Relaxed structures: GeSiO4

Films of GeSiO4 with (010) faces were cut to different thicknesses. Each has the bulk's composition, and bare surfaces. Indices refer to the conventional cell of the ordered crystal (P21/c). On the tetragonal axes of the simpler crystal in which Si and Ge aren't told apart, (010) is of the type {100}. The in-plane lattice was held at the bulk's, and all atoms relaxed.

The (010) surface of GeSiO4 (P21/c), 4.4 Å film, relaxed in PBE (VASP):
12
Lattice="5.1678 -0.0002 0 -2.1237 4.7123 0 0 0 16.9461" pbc="T T F"
O 0.212 1.657 6.439
O 1.631 3.836 6.477
Ge 4.982 0.134 7.345
Si 1.353 2.453 7.456
O 1.6 0.727 8.048
O 3 2.972 8.154
O 0.416 2.973 8.792
O 4.184 0.727 8.898
Si 3.937 2.453 9.49
Ge 2.398 0.134 9.601
O 2.795 1.657 10.507
O -0.953 3.836 10.469

The (010) surface of GeSiO4 (P21/c), 6.6 Å film, relaxed in PBE (VASP):
18
Lattice="5.1678 -0.0002 0 -2.1237 4.7123 0 0 0 19.1302" pbc="T T F"
O 0.316 1.581 6.435
O 1.723 3.777 6.472
Ge 5.089 0.055 7.349
Si 1.445 2.398 7.455
O 1.636 0.704 8.112
O 3.054 2.941 8.203
O 0.403 2.993 8.712
O 4.154 0.741 8.819
Ge 2.584 0 9.565
Si -1.062 2.356 9.565
O -1.109 3.971 10.311
O 2.642 1.719 10.418
O -0.01 1.772 10.927
O 1.408 4.008 11.019
Si 1.599 2.314 11.676
Ge -2.045 4.657 11.781
O 1.321 0.935 12.658
O 2.728 3.132 12.695

The (010) surface of GeSiO4 (P21/c), 8.7 Å film, relaxed in PBE (VASP):
24
Lattice="5.1678 -0.0002 0 -2.1237 4.7123 0 0 0 21.3142" pbc="T T F"
O 0.268 1.615 6.43
O 1.68 3.805 6.465
Ge 5.044 0.087 7.339
Si 1.395 2.431 7.454
O 1.584 0.738 8.111
O 3.004 2.973 8.203
O 0.354 3.031 8.707
O 4.109 0.765 8.811
Si 4.05 2.384 9.548
Ge 2.531 0.043 9.572
O -1.104 3.963 10.344
O 2.641 1.724 10.439
O 0.057 1.725 10.875
O 1.48 3.963 10.97
Ge 5.115 0.043 11.743
Si 1.466 2.385 11.766
O 1.525 0.765 12.504
O 2.938 3.031 12.607
O 0.42 2.973 13.111
O 4.168 0.738 13.203
Si 3.979 2.431 13.861
Ge 2.46 0.087 13.975
O -0.903 3.805 14.849
O 2.852 1.615 14.884
